Relaxed structures: Ti2NbAl9

In Ti2NbAl9, one Ti atom in 8 was replaced by Sc, V or Hf. All runs used one cell of 48 atoms, in which the atoms and the lattice relaxed.

Ti2NbAl9 (I4/mmm), relaxed in r2SCAN:
{"group": "I4/mmm", "cell": {"a": 3.824, "c": 25.753}, "sites": [["Al", "2b", 0, 0, 0.5], ["Al", "4d", 0, 0.5, 0.25], ["Al", "4e", 0, 0, 0.1678], ["Al", "8g", 0, 0.5, 0.084], ["Nb", "2a", 0, 0, 0], ["Ti", "4e", 0, 0, 0.3332]]}

Sc substituting for Ti in Ti2NbAl9 (I4/mmm), 1 in 8, relaxed in r2SCAN:
48
Lattice="0.0002 -7.6704 -0.0003 7.6704 -0.0002 0.0003 -1.917 -1.917 12.9179" pbc="T T T"
Al 5.753 -5.753 0.015
Al 5.753 -7.693 2.145
Al 0.023 -5.752 2.145
Al 3.812 -5.753 2.145
Al 5.753 -3.813 2.145
Al 1.918 -7.68 2.155
Al 1.918 -3.825 2.155
Al 0.01 -1.918 2.155
Al 3.825 -1.917 2.155
Al 0.033 -7.703 4.338
Al 3.803 -7.703 4.34
Ti 1.918 -5.753 4.308
Sc 5.753 -5.753 4.316
Al 0.033 -3.803 4.338
Al 3.803 -3.803 4.339
Ti 1.918 -1.918 4.309
Ti 5.753 -1.918 4.308
Al 1.918 -7.681 6.476
Al 5.753 -7.696 6.485
Al 0.026 -5.752 6.484
Al 3.81 -5.753 6.485
Al 1.917 -3.824 6.475
Al 5.753 -3.809 6.485
Al 0.012 -1.918 6.475
Al 3.824 -1.917 6.476
Ti 0 -7.669 8.616
Ti 3.837 -7.669 8.616
Al 1.918 -5.752 8.588
Al 5.754 -5.752 8.57
Ti 0 -3.836 8.615
Ti 3.837 -3.836 8.617
Al 1.918 -1.917 8.602
Al 5.754 -1.918 8.588
Al 1.92 -7.667 10.746
Al 5.752 -7.669 10.745
Al 0 -5.753 10.743
Al 3.836 -5.753 10.745
Al 1.919 -3.837 10.745
Al 5.753 -3.835 10.744
Al -0.002 -1.916 10.745
Al 3.838 -1.916 10.747
Al 0.001 -7.67 12.912
Nb -1.916 -5.751 12.907
Nb 1.917 -5.751 12.908
Al 0.001 -3.835 12.902
Al 3.836 -3.835 12.912
Nb -1.916 -1.918 12.908
Nb 1.917 -1.918 12.909

Sc substituting for Ti in Ti2NbAl9 (I4/mmm), 1 in 8, relaxed in PBEsol (doubtful: it relaxed to a cell whose proportions differ from the given one's by over 8%):
48
Lattice="0.0002 -7.6518 -0.0003 7.6518 -0.0002 0.0003 -1.9124 -1.9124 12.9005" pbc="T T T"
Al 5.739 -5.739 0.012
Al 5.739 -7.673 2.144
Al 0.021 -5.739 2.144
Al 3.805 -5.739 2.144
Al 5.739 -3.805 2.144
Al 1.914 -7.661 2.153
Al 1.913 -3.817 2.153
Al 0.01 -1.913 2.153
Al 3.817 -1.913 2.153
Al 0.03 -7.682 4.332
Al 3.796 -7.682 4.333
Ti 1.913 -5.739 4.302
Sc 5.739 -5.739 4.31
Al 0.03 -3.796 4.332
Al 3.796 -3.796 4.332
Ti 1.913 -1.913 4.303
Ti 5.739 -1.913 4.302
Al 1.913 -7.662 6.466
Al 5.739 -7.676 6.475
Al 0.024 -5.738 6.475
Al 3.803 -5.739 6.475
Al 1.913 -3.815 6.466
Al 5.739 -3.802 6.475
Al 0.011 -1.913 6.466
Al 3.816 -1.913 6.467
Ti 0 -7.651 8.605
Ti 3.827 -7.651 8.605
Al 1.913 -5.738 8.576
Al 5.74 -5.738 8.561
Ti 0 -3.826 8.603
Ti 3.827 -3.826 8.605
Al 1.913 -1.913 8.589
Al 5.74 -1.913 8.576
Al 5.739 -7.651 10.73
Al 1.915 -7.649 10.731
Al 0 -5.739 10.729
Al 3.827 -5.739 10.73
Al 1.914 -3.828 10.73
Al 5.739 -3.826 10.729
Al -0.002 -1.912 10.73
Al 3.829 -1.912 10.732
Al 0.001 -7.651 12.895
Nb -1.911 -5.737 12.89
Nb 1.913 -5.737 12.891
Al 0.001 -3.825 12.886
Al 3.827 -3.825 12.895
Nb -1.911 -1.913 12.891
Nb 1.913 -1.914 12.892

V substituting for Ti in Ti2NbAl9 (I4/mmm), 1 in 8, relaxed in r2SCAN:
48
Lattice="0.0003 -7.6349 0.0002 7.6349 -0.0003 -0.0002 -1.909 -1.909 12.8369" pbc="T T T"
Nb 3.82 -7.633 0.007
Nb 7.633 -7.633 0.008
Al 1.909 -5.726 0
Nb 3.82 -3.82 0.008
Nb 7.633 -3.82 0.009
Al 1.909 -1.909 0.012
Al 5.726 -1.909 0
Al 1.909 -7.629 2.171
Al 5.727 -7.625 2.174
Al -0.01 -5.726 2.174
Al 3.828 -5.726 2.174
Al 1.909 -3.824 2.171
Al 5.726 -3.828 2.174
Al -0.007 -1.909 2.171
Al 3.824 -1.909 2.171
Al -0.022 -7.613 4.305
Al 3.84 -7.613 4.305
Ti 1.909 -5.726 4.283
V 5.726 -5.727 4.279
Al -0.023 -3.84 4.305
Al 3.84 -3.84 4.305
Ti 1.909 -1.909 4.284
Ti 5.726 -1.909 4.283
Al 1.909 -7.629 6.403
Al 5.726 -7.624 6.404
Al -0.011 -5.727 6.404
Al 3.828 -5.727 6.404
Al 1.909 -3.824 6.403
Al 5.726 -3.829 6.403
Al -0.007 -1.909 6.403
Al 3.824 -1.909 6.403
Ti -0.001 -7.634 8.546
Ti 3.819 -7.634 8.547
Al 1.909 -5.727 8.529
Al 5.726 -5.727 8.535
Ti -0.001 -3.819 8.547
Ti 3.818 -3.819 8.546
Al 1.909 -1.909 8.516
Al 5.726 -1.909 8.529
Al 1.908 -7.636 10.679
Al 5.726 -7.635 10.68
Al 0 -5.726 10.682
Al 3.818 -5.726 10.68
Al 1.909 -3.817 10.68
Al 5.726 -3.818 10.682
Al 0.001 -1.909 10.68
Al 3.817 -1.91 10.679
Al 3.817 -7.635 12.835

V substituting for Ti in Ti2NbAl9 (I4/mmm), 1 in 8, relaxed in PBEsol (doubtful: it relaxed to a cell whose proportions differ from the given one's by over 8%):
48
Lattice="0.0003 -7.6181 0.0002 7.6181 -0.0003 -0.0002 -1.9048 -1.9048 12.8219" pbc="T T T"
Nb 3.811 -7.616 0.007
Nb 7.616 -7.616 0.008
Al 1.905 -5.714 0
Nb 3.811 -3.811 0.008
Nb 7.616 -3.811 0.008
Al 1.905 -1.905 0.011
Al 5.714 -1.905 0
Al 1.905 -7.612 2.169
Al 5.714 -7.609 2.171
Al -0.01 -5.714 2.171
Al 3.819 -5.714 2.171
Al 1.904 -3.815 2.169
Al 5.714 -3.819 2.171
Al -0.006 -1.905 2.169
Al 3.815 -1.905 2.169
Al -0.021 -7.597 4.3
Al 3.83 -7.597 4.3
Ti 1.905 -5.714 4.278
V 5.714 -5.714 4.273
Al -0.021 -3.83 4.3
Al 3.83 -3.83 4.3
Ti 1.905 -1.905 4.278
Ti 5.714 -1.905 4.278
Al 1.905 -7.612 6.396
Al 5.714 -7.608 6.397
Al -0.01 -5.714 6.397
Al 3.82 -5.714 6.397
Al 1.904 -3.815 6.396
Al 5.713 -3.82 6.397
Al -0.006 -1.905 6.396
Al 3.815 -1.905 6.396
Ti -0.001 -7.617 8.537
Ti 3.81 -7.618 8.537
Al 1.905 -5.714 8.52
Al 5.713 -5.714 8.524
Ti -0.001 -3.81 8.538
Ti 3.81 -3.81 8.537
Al 1.905 -1.905 8.507
Al 5.713 -1.905 8.52
Al 1.904 -7.619 10.666
Al 5.714 -7.618 10.667
Al 0 -5.714 10.668
Al 3.809 -5.714 10.667
Al 1.905 -3.809 10.667
Al 5.713 -3.81 10.668
Al 0.001 -1.905 10.667
Al 3.808 -1.905 10.666
Al 3.809 -7.619 12.82

Hf substituting for Ti in Ti2NbAl9 (I4/mmm), 1 in 8, relaxed in r2SCAN:
48
Lattice="0.0005 -7.664 -0.0001 7.664 -0.0005 0.0001 -1.9157 -1.9157 12.9165" pbc="T T T"
Al 5.748 -7.679 2.146
Al 0.015 -5.748 2.146
Al 3.818 -5.748 2.146
Al 5.748 -3.818 2.146
Al 1.916 -7.669 2.157
Al 1.916 -3.827 2.157
Al 0.005 -1.916 2.157
Al 3.827 -1.916 2.157
Al 0.032 -7.696 4.336
Al 3.801 -7.696 4.336
Ti 1.916 -5.748 4.309
Hf 5.748 -5.748 4.311
Al 0.032 -3.8 4.337
Al 3.801 -3.801 4.336
Ti 1.916 -1.916 4.309
Ti 5.748 -1.916 4.309
Al 1.916 -7.669 6.473
Al 5.749 -7.679 6.482
Al 0.015 -5.748 6.482
Al 3.818 -5.748 6.482
Al 1.916 -3.827 6.473
Al 5.748 -3.817 6.482
Al 0.005 -1.916 6.473
Al 3.827 -1.916 6.473
Ti 0.002 -7.666 8.615
Ti 3.831 -7.666 8.615
Al 1.917 -5.748 8.593
Al 5.749 -5.748 8.586
Ti 0.002 -3.83 8.615
Ti 3.831 -3.83 8.615
Al 1.916 -1.916 8.593
Al 5.748 -1.916 8.593
Al 1.917 -7.664 10.745
Al 5.749 -7.664 10.745
Al 0 -5.748 10.744
Al 3.833 -5.748 10.745
Al 1.916 -3.832 10.745
Al 5.749 -3.832 10.744
Al 0 -1.916 10.745
Al 3.832 -1.916 10.745
Al 0.001 -7.664 12.905
Al 3.833 -7.664 12.909
Nb -1.914 -5.746 12.908
Nb 1.915 -5.746 12.908
Al 0 -3.832 12.906
Al 3.832 -3.832 12.905
Nb -1.914 -1.918 12.908
Nb 1.914 -1.918 12.908

Hf substituting for Ti in Ti2NbAl9 (I4/mmm), 1 in 8, relaxed in PBEsol (doubtful: it relaxed to a cell whose proportions differ from the given one's by over 8%):
48
Lattice="0.0005 -7.6464 -0.0001 7.6464 -0.0005 0.0001 -1.9114 -1.9114 12.8993" pbc="T T T"
Al 5.735 -7.661 2.145
Al 0.015 -5.735 2.145
Al 3.809 -5.735 2.145
Al 5.735 -3.809 2.145
Al 1.912 -7.651 2.155
Al 1.912 -3.819 2.155
Al 0.005 -1.912 2.155
Al 3.819 -1.912 2.155
Al 0.032 -7.678 4.33
Al 3.792 -7.678 4.33
Ti 1.912 -5.735 4.303
Hf 5.735 -5.735 4.306
Al 0.032 -3.792 4.33
Al 3.792 -3.792 4.33
Ti 1.912 -1.912 4.302
Ti 5.735 -1.912 4.303
Al 1.912 -7.651 6.464
Al 5.735 -7.662 6.473
Al 0.015 -5.735 6.473
Al 3.809 -5.735 6.473
Al 1.912 -3.818 6.464
Al 5.735 -3.809 6.473
Al 0.005 -1.912 6.464
Al 3.819 -1.912 6.464
Ti 0.002 -7.648 8.604
Ti 3.822 -7.648 8.604
Al 1.912 -5.735 8.581
Al 5.735 -5.735 8.576
Ti 0.002 -3.821 8.604
Ti 3.822 -3.822 8.604
Al 1.912 -1.912 8.581
Al 5.735 -1.912 8.581
Al 1.912 -7.646 10.73
Al 5.735 -7.646 10.73
Al 0 -5.734 10.729
Al 3.824 -5.735 10.73
Al 1.912 -3.823 10.73
Al 5.735 -3.823 10.729
Al 0 -1.912 10.73
Al 3.824 -1.912 10.73
Al 0.001 -7.646 12.888
Al 3.824 -7.647 12.892
Nb -1.909 -5.733 12.891
Nb 1.91 -5.733 12.891
Al 0 -3.823 12.89
Al 3.824 -3.823 12.888
Nb -1.909 -1.913 12.891
Nb 1.91 -1.914 12.892
